Relaxed structures from a DFT study of Sr on Zn's site in ZnO (P63mc)

They can include metastable forms and reference structures, such as a clean host or a free molecule. Learned potentials proposed many of the starting structures, and made any amorphous part.

A periodic cell (O36SrZn35), relaxed in r2SCAN:
72
Lattice="9.7064 0 0 4.8532 8.406 0 0 0 10.4233" pbc="T T T"
Zn 3.292 1.873 0.004
Sr 9.707 1.879 0.017
Zn 8.08 4.729 0.006
Zn 11.35 4.725 0.002
Zn 12.917 7.442 0.006
Zn 6.511 7.452 0.002
O 3.21 1.864 1.982
O 6.474 1.861 1.977
O 4.845 4.673 1.965
O 8.089 4.661 1.984
O 11.302 4.658 1.981
O 6.457 7.492 1.98
O 9.694 7.471 1.955
O 12.933 7.487 1.983
O 9.694 1.869 2.34
Zn 4.84 0.926 2.588
Zn 3.228 3.738 2.596
Zn 6.456 3.734 2.596
Zn 4.842 6.536 2.598
Zn 8.077 6.541 2.591
Zn 11.305 6.537 2.589
Zn 1.64 0.915 2.725
Zn 8.039 0.912 2.724
Zn 9.693 3.776 2.726
O 4.86 0.942 4.555
O 3.255 3.76 4.563
O 6.466 3.758 4.563
O 4.861 6.542 4.565
O 8.098 6.557 4.558
O 11.324 6.556 4.555
O 1.646 0.94 4.686
O 8.073 0.937 4.686
O 9.714 3.775 4.688
Zn 3.276 1.905 5.208
Zn 6.447 1.904 5.209
Zn 9.714 1.883 5.242
Zn 4.863 4.689 5.229
Zn 8.065 4.705 5.209
Zn 11.365 4.704 5.211
Zn 6.478 7.455 5.212
Zn 9.714 7.488 5.201
Zn 12.949 7.451 5.207
O 3.256 1.895 7.166
O 6.426 1.892 7.167
O 4.845 4.673 7.201
O 8.041 4.685 7.169
O 11.351 4.685 7.169
O 6.454 7.438 7.171
O 12.935 7.431 7.165
O 9.694 7.471 7.173
O 9.694 1.869 7.259
Zn 1.657 0.909 7.74
Zn 8.024 0.901 7.734
Zn 9.694 3.795 7.74
Zn 4.838 0.927 7.822
Zn 3.228 3.738 7.836
Zn 6.457 3.735 7.836
Zn 4.84 6.538 7.835
Zn 8.078 6.539 7.821
Zn 11.306 6.539 7.824
O 1.868 0.811 9.674
O 7.855 0.798 9.669
O 9.713 4.032 9.672
O 4.859 0.932 9.783
O 3.241 3.746 9.814
O 6.485 3.74 9.815
O 4.861 6.558 9.813
O 8.101 6.555 9.782
O 11.32 6.552 9.784
Zn 6.434 1.864 10.421
Zn 4.867 4.685 10.417
Zn 9.713 7.481 10.397

A periodic cell (O36SrZn35, charge +2), relaxed in r2SCAN:
72
Lattice="9.7064 0 0 4.8532 8.406 0 0 0 10.4233" pbc="T T T"
Zn 4.89 4.539 0.019
Zn 13.098 7.303 0.022
Zn 6.341 7.486 0.018
Zn 3.246 1.986 0.119
Zn 6.023 1.979 0.143
Sr 8.972 2.382 0.309
O 6.573 1.794 1.95
O 8.15 4.636 1.892
O 11.374 4.664 1.935
O 3.24 1.813 2.003
O 4.907 4.554 1.975
O 6.475 7.456 1.96
O 9.732 7.473 1.959
O 13.024 7.455 1.962
O 9.718 1.913 2.457
Zn 3.242 3.719 2.647
Zn 6.561 3.707 2.64
Zn 4.902 6.437 2.611
Zn 8.11 6.527 2.589
Zn 11.361 6.539 2.563
Zn 1.626 0.872 2.7
Zn 4.879 0.886 2.691
Zn 8.12 0.814 2.807
Zn 9.787 3.876 2.777
O 11.335 6.549 4.52
O 8.096 6.551 4.543
O 4.871 0.946 4.629
O 3.254 3.716 4.598
O 6.517 3.694 4.585
O 4.882 6.461 4.562
O 1.659 0.908 4.66
O 8.085 0.886 4.738
O 9.73 3.857 4.692
Zn 9.742 1.935 5.095
Zn 4.893 4.613 5.233
Zn 8.068 4.719 5.25
Zn 11.397 4.725 5.247
Zn 6.468 7.437 5.201
Zn 12.975 7.372 5.195
Zn 9.725 7.45 5.194
Zn 3.245 1.867 5.262
Zn 6.478 1.863 5.284
O 9.681 2.021 7.087
O 12.971 7.379 7.148
O 4.878 4.576 7.206
O 8.021 4.748 7.202
O 11.382 4.724 7.196
O 6.407 7.482 7.168
O 9.709 7.472 7.167
O 3.178 1.84 7.258
O 6.501 1.813 7.288
Zn 8.188 0.867 7.515
Zn 1.493 0.957 7.651
Zn 9.704 3.865 7.727
Zn 4.824 0.918 7.76
Zn 3.221 3.726 7.798
Zn 6.511 3.703 7.822
Zn 4.86 6.454 7.804
Zn 8.054 6.616 7.766
Zn 11.322 6.571 7.815
O 8.957 0.464 9.403
O 0.743 0.752 9.606
O 9.677 4.287 9.633
O 8.01 6.834 9.741
O 4.688 0.953 9.76
O 6.625 3.635 9.84
O 3.186 3.721 9.797
O 4.933 6.309 9.776
O 11.397 6.726 9.791
Zn 11.351 4.826 10.39
Zn 8.013 5.029 10.361
Zn 9.723 7.49 10.421

A periodic cell (O70SrZn69), relaxed in r2SCAN:
140
Lattice="9.7064 5.604 -5.2116 3.2355 11.208 5.2116 11.3242 -2.802 5.2116" pbc="T T T"
O 8.08 4.678 -3.251
O 11.316 4.69 -3.244
O 9.706 7.474 -2.905
Zn 6.469 3.73 -2.609
Zn 9.702 3.756 -2.616
Zn 8.048 6.515 -2.526
Zn 11.365 6.524 -2.516
O 19.117 3.564 -0.752
O 16.081 3.72 -0.65
O 6.468 3.733 -0.632
O 12.902 3.741 -0.64
O 9.693 3.754 -0.639
O 8.068 6.526 -0.559
O 14.566 6.546 -0.627
O 12.947 9.343 -0.627
O 11.335 12.142 -0.628
O 11.357 6.532 -0.547
O 9.716 9.373 -0.547
Zn 3.336 1.861 -0.005
Zn 6.523 1.873 0.018
Zn 9.719 1.89 -0.019
Zn 12.959 1.879 -0.021
Zn 17.684 4.643 -0.02
Zn 4.86 4.673 0.001
Zn 8.076 4.657 0.027
Zn 11.303 4.661 0.036
Zn 14.503 4.68 0.002
Zn 6.454 7.468 0.026
Zn 9.709 7.475 -0.01
Zn 12.968 7.49 0.031
Zn 16.188 7.466 0.007
Zn 8.07 10.262 0.036
Zn 11.353 10.287 0.031
Zn 14.555 10.27 0.032
Zn 12.944 13.085 0.007
O 12.982 1.894 1.948
O 4.831 -0.928 1.964
O 3.232 1.867 1.974
O 6.47 1.873 1.994
O 9.677 1.89 1.95
O 16.187 1.873 1.967
O 1.615 4.667 1.974
O 4.846 4.665 1.978
O 8.069 4.664 1.996
O 11.318 4.664 2.005
O 14.562 4.679 1.972
O 17.796 4.659 1.962
O 6.455 7.459 1.995
O 9.702 7.471 1.984
O 12.953 7.484 2.006
O 16.194 7.477 1.986
O 19.424 7.458 1.97
O 8.079 10.273 2.005
O 11.338 10.279 2.006
O 14.559 10.276 2.006
O 17.786 10.271 1.994
O 9.715 13.074 1.971
O 12.953 13.089 1.985
O 16.169 13.074 1.993
Zn 11.331 1.011 2.537
Zn 4.855 0.931 2.604
Zn 8.09 0.934 2.61
Zn 14.571 0.94 2.605
Zn 3.23 3.733 2.603
Zn 6.455 3.737 2.628
Zn 9.691 3.742 2.619
Zn 12.949 3.747 2.613
Zn 16.171 3.736 2.602
Zn 4.846 6.523 2.627
Zn 8.085 6.537 2.603
Zn 11.323 6.544 2.602
Zn 14.574 6.539 2.603
Zn 17.809 6.524 2.597
Zn 6.468 9.324 2.618
Zn 9.71 9.338 2.603
Zn 12.947 9.344 2.647
Zn 16.174 9.34 2.633
Zn 19.405 9.33 2.599
Zn 8.1 12.144 2.613
Zn 14.558 12.142 2.633
Zn 17.796 12.145 2.595
Zn 11.332 12.155 2.603
Zn 16.163 14.947 2.598
Zn 21.037 6.583 2.696
O 11.334 1.261 4.469
O 5.14 11.989 4.468
O 8.103 0.921 4.593
O 14.559 0.933 4.587
O 6.46 3.733 4.605
O 16.174 3.734 4.579
O 9.676 3.801 4.587
O 12.978 3.812 4.583
O 4.847 6.529 4.604
O 8.093 6.54 4.583
O 11.327 6.547 4.578
O 17.803 6.518 4.574
O 14.582 6.558 4.573
O 6.512 9.282 4.586
O 9.716 9.337 4.579
O 19.397 9.305 4.572
O 3.232 9.356 4.592
O 12.96 9.351 4.625
O 16.172 9.353 4.612
O 8.173 12.135 4.582
O 14.567 12.134 4.613
O 17.79 12.142 4.565
O 20.969 12.066 4.561
O 11.353 12.151 4.573
Sr 11.317 -0.937 5.188
Zn 9.678 1.95 5.206
Zn 12.987 1.959 5.207
Zn 8.062 4.694 5.229
Zn 11.324 4.677 5.198
Zn 14.591 4.712 5.229
Zn 6.479 7.438 5.229
Zn 9.709 7.473 5.201
Zn 12.951 7.461 5.188
Zn 16.202 7.474 5.193
Zn 4.909 10.209 5.203
Zn 21.012 10.219 5.213
Zn 8.095 10.27 5.197
Zn 11.32 10.287 5.19
Zn 17.811 10.287 5.187
Zn 22.571 12.991 5.191
Zn 19.405 13.07 5.196
Zn 14.566 10.279 5.274
O 11.317 4.648 7.176
O 14.564 4.666 7.205
O 12.938 7.426 7.159
O 16.18 7.437 7.162
O 9.704 7.471 7.179
O 11.282 10.294 7.16
O 17.836 10.296 7.157
O 14.558 10.274 7.292
Zn 12.871 9.298 7.738
Zn 16.247 9.309 7.747
Zn 12.94 3.738 7.815
Zn 11.312 6.518 7.799
Zn 14.56 6.538 7.821
Zn 9.683 9.339 7.8

A periodic cell (O36SrZn35), relaxed in HSE06:
72
Lattice="9.7064 0 0 4.8532 8.406 0 0 0 10.4233" pbc="T T T"
Zn 3.283 1.865 0
Zn 6.421 1.862 -0.001
Sr 9.703 1.875 0.004
Zn 8.078 4.727 0
Zn 6.508 7.447 -0.001
Zn 12.907 7.444 0.001
O 3.216 1.868 1.983
O 6.482 1.867 1.982
O 4.85 4.676 1.967
O 8.097 4.665 1.983
O 11.307 4.664 1.982
O 6.464 7.495 1.983
O 9.701 7.476 1.96
O 12.939 7.492 1.983
O 9.701 1.873 2.328
Zn 4.848 0.933 2.589
Zn 3.233 3.742 2.595
Zn 6.464 3.74 2.595
Zn 4.848 6.541 2.597
Zn 8.086 6.545 2.591
Zn 11.313 6.543 2.59
Zn 1.645 0.921 2.722
Zn 8.05 0.919 2.723
Zn 9.701 3.778 2.723
O 4.853 0.938 4.559
O 3.247 3.753 4.566
O 6.461 3.75 4.567
O 4.854 6.537 4.568
O 11.318 6.55 4.559
O 8.092 6.551 4.561
O 1.639 0.933 4.684
O 8.066 0.931 4.685
O 9.707 3.771 4.685
Zn 3.266 1.897 5.21
Zn 6.442 1.896 5.212
Zn 9.706 1.879 5.237
Zn 4.856 4.681 5.225
Zn 8.06 4.698 5.21
Zn 11.355 4.697 5.211
Zn 12.942 7.447 5.21
Zn 6.472 7.45 5.213
Zn 9.707 7.483 5.203
O 3.262 1.898 7.168
O 6.435 1.895 7.17
O 4.851 4.676 7.2
O 8.049 4.69 7.169
O 11.356 4.689 7.169
O 6.462 7.441 7.171
O 12.941 7.438 7.169
O 9.702 7.477 7.176
O 9.701 1.873 7.259
Zn 1.665 0.911 7.738
Zn 8.031 0.907 7.738
Zn 9.702 3.801 7.738
Zn 4.845 0.933 7.822
Zn 3.234 3.742 7.83
Zn 6.465 3.74 7.83
Zn 4.847 6.542 7.83
Zn 8.086 6.544 7.821
Zn 11.314 6.543 7.822
O 1.852 0.81 9.676
O 7.853 0.806 9.678
O 9.708 4.015 9.675
O 4.851 0.93 9.787
O 3.232 3.741 9.815
O 6.48 3.738 9.815
O 11.315 6.55 9.787
O 4.853 6.555 9.815
O 8.096 6.55 9.785
Zn 4.858 4.679 10.416
Zn 11.339 4.724 10.422
Zn 9.706 7.479 10.399

A periodic cell (O36SrZn35, charge +2), relaxed in HSE06:
72
Lattice="9.7064 0 0 4.8532 8.406 0 0 0 10.4233" pbc="T T T"
Zn 4.885 4.548 0.021
Zn 13.088 7.293 0.017
Zn 6.34 7.462 0.021
Zn 9.716 7.492 0.009
Zn 3.25 1.998 0.116
Zn 6.012 1.994 0.147
Sr 8.988 2.371 0.315
O 6.574 1.803 1.947
O 8.144 4.641 1.901
O 11.374 4.675 1.945
O 3.239 1.823 1.999
O 4.904 4.567 1.979
O 6.475 7.464 1.963
O 9.731 7.477 1.968
O 13.019 7.465 1.959
O 9.718 1.913 2.448
Zn 3.242 3.726 2.648
Zn 6.554 3.718 2.643
Zn 4.899 6.453 2.608
Zn 8.108 6.532 2.591
Zn 11.361 6.548 2.573
Zn 1.629 0.884 2.699
Zn 4.876 0.894 2.68
Zn 8.121 0.822 2.808
Zn 9.785 3.874 2.766
O 8.098 6.55 4.546
O 11.338 6.549 4.529
O 4.87 0.945 4.62
O 3.253 3.714 4.599
O 6.512 3.695 4.589
O 4.884 6.469 4.559
O 1.658 0.91 4.661
O 8.082 0.891 4.736
O 9.727 3.85 4.683
Zn 9.739 1.935 5.093
Zn 4.888 4.619 5.227
Zn 8.068 4.715 5.245
Zn 11.391 4.718 5.24
Zn 6.472 7.438 5.2
Zn 12.977 7.378 5.194
Zn 9.726 7.452 5.193
Zn 3.247 1.864 5.261
Zn 6.471 1.862 5.284
O 9.692 2.013 7.087
O 12.971 7.388 7.147
O 4.879 4.581 7.202
O 8.029 4.74 7.2
O 11.382 4.723 7.191
O 6.417 7.478 7.169
O 9.709 7.473 7.17
O 3.185 1.839 7.261
O 6.502 1.812 7.29
Zn 8.194 0.874 7.51
Zn 1.499 0.949 7.643
Zn 9.711 3.863 7.727
Zn 4.826 0.914 7.768
Zn 3.225 3.727 7.795
Zn 6.51 3.703 7.817
Zn 4.862 6.458 7.795
Zn 8.06 6.609 7.768
Zn 11.326 6.571 7.809
O 8.989 0.458 9.406
O 0.717 0.73 9.61
O 9.68 4.24 9.643
O 8.013 6.812 9.749
O 4.687 0.953 9.774
O 6.616 3.639 9.84
O 3.186 3.727 9.797
O 4.923 6.31 9.771
O 11.385 6.715 9.791
Zn 11.34 4.817 10.394
Zn 8.031 5.007 10.36

A periodic cell (O36SrZn35, charge +2), relaxed in DD-RSH-CAM:
72
Lattice="9.7064 0 0 4.8532 8.406 0 0 0 10.4233" pbc="T T T"
Zn 4.885 4.559 0.02
Zn 13.084 7.299 0.011
Zn 6.339 7.448 0.017
Zn 9.712 7.494 0.006
Zn 3.264 1.994 0.113
Zn 6.033 1.995 0.147
Sr 9.021 2.327 0.306
O 8.147 4.641 1.902
O 11.368 4.677 1.946
O 3.238 1.831 1.997
O 6.569 1.811 1.953
O 4.902 4.575 1.979
O 6.474 7.471 1.962
O 9.728 7.481 1.968
O 13.014 7.472 1.956
O 9.71 1.915 2.445
Zn 3.241 3.732 2.65
Zn 6.552 3.726 2.645
Zn 4.895 6.464 2.608
Zn 8.106 6.536 2.589
Zn 11.358 6.55 2.573
Zn 1.63 0.892 2.706
Zn 4.871 0.897 2.681
Zn 8.112 0.83 2.812
Zn 9.78 3.874 2.771
O 8.097 6.548 4.546
O 11.335 6.549 4.531
O 4.868 0.946 4.621
O 3.253 3.718 4.602
O 6.51 3.701 4.593
O 4.88 6.474 4.559
O 1.66 0.909 4.665
O 8.077 0.891 4.74
O 9.727 3.852 4.686
Zn 9.736 1.935 5.081
Zn 4.885 4.625 5.226
Zn 8.07 4.715 5.246
Zn 11.387 4.718 5.241
Zn 6.473 7.436 5.198
Zn 12.971 7.378 5.195
Zn 9.722 7.454 5.194
Zn 3.247 1.867 5.261
Zn 6.468 1.866 5.28
O 9.695 2.009 7.074
O 12.966 7.39 7.145
O 4.879 4.589 7.203
O 8.033 4.738 7.204
O 11.383 4.722 7.193
O 6.422 7.471 7.166
O 9.709 7.477 7.173
O 3.185 1.842 7.261
O 6.502 1.816 7.285
Zn 8.196 0.876 7.5
Zn 1.497 0.943 7.626
Zn 9.713 3.859 7.722
Zn 4.827 0.917 7.774
Zn 3.228 3.73 7.8
Zn 6.508 3.707 7.816
Zn 4.859 6.468 7.797
Zn 8.063 6.607 7.774
Zn 11.326 6.57 7.81
O 8.998 0.463 9.401
O 0.71 0.715 9.597
O 9.683 4.2 9.652
O 4.703 0.956 9.783
O 6.609 3.643 9.843
O 3.194 3.725 9.805
O 4.915 6.316 9.775
O 11.382 6.705 9.796
O 8.015 6.794 9.757
Zn 11.34 4.811 10.391
Zn 8.041 4.983 10.356

A periodic cell (O36SrZn35), relaxed in DD-RSH-CAM:
72
Lattice="9.7064 0 0 4.8532 8.406 0 0 0 10.4233" pbc="T T T"
Sr 9.701 1.873 0.013
O 3.219 1.868 1.984
O 6.481 1.867 1.984
O 4.851 4.676 1.969
O 8.098 4.668 1.985
O 11.309 4.668 1.984
O 6.467 7.493 1.984
O 9.703 7.478 1.965
O 12.939 7.492 1.984
O 9.702 1.874 2.328
Zn 4.849 0.935 2.592
Zn 3.233 3.742 2.594
Zn 6.467 3.741 2.594
Zn 4.85 6.543 2.594
Zn 8.089 6.546 2.593
Zn 11.316 6.545 2.592
Zn 1.645 0.922 2.72
Zn 8.053 0.921 2.72
Zn 9.703 3.778 2.72
O 4.852 0.937 4.564
O 3.243 3.75 4.568
O 6.462 3.748 4.569
O 4.852 6.537 4.569
O 8.091 6.549 4.565
O 11.318 6.548 4.564
O 1.637 0.931 4.682
O 8.066 0.93 4.682
O 9.705 3.768 4.682
Zn 3.262 1.893 5.211
Zn 6.442 1.892 5.212
Zn 9.705 1.877 5.234
Zn 4.853 4.679 5.218
Zn 8.06 4.694 5.211
Zn 11.351 4.694 5.212
Zn 6.47 7.45 5.212
Zn 12.94 7.448 5.211
Zn 9.706 7.481 5.202
O 3.263 1.896 7.169
O 6.437 1.895 7.171
O 4.851 4.677 7.198
O 8.052 4.691 7.171
O 11.355 4.691 7.17
O 6.464 7.442 7.171
O 12.942 7.44 7.17
O 9.703 7.478 7.179
O 9.702 1.874 7.258
Zn 1.666 0.911 7.738
Zn 8.032 0.909 7.738
Zn 9.703 3.802 7.738
Zn 4.848 0.936 7.819
Zn 3.235 3.744 7.825
Zn 6.466 3.743 7.826
Zn 4.849 6.542 7.825
Zn 8.088 6.545 7.819
Zn 11.317 6.545 7.819
O 1.851 0.807 9.678
O 7.85 0.805 9.679
O 9.707 4.015 9.678
O 4.85 0.929 9.787
O 3.23 3.74 9.813
O 6.477 3.739 9.813
O 4.852 6.554 9.813
O 8.097 6.551 9.786
O 11.313 6.55 9.787
Zn 3.284 1.863 10.42
Zn 6.417 1.861 10.42
Zn 4.854 4.679 10.416
Zn 8.076 4.729 10.421
Zn 11.337 4.727 10.42
Zn 6.508 7.444 10.42
Zn 12.902 7.442 10.421
Zn 9.705 7.479 10.402
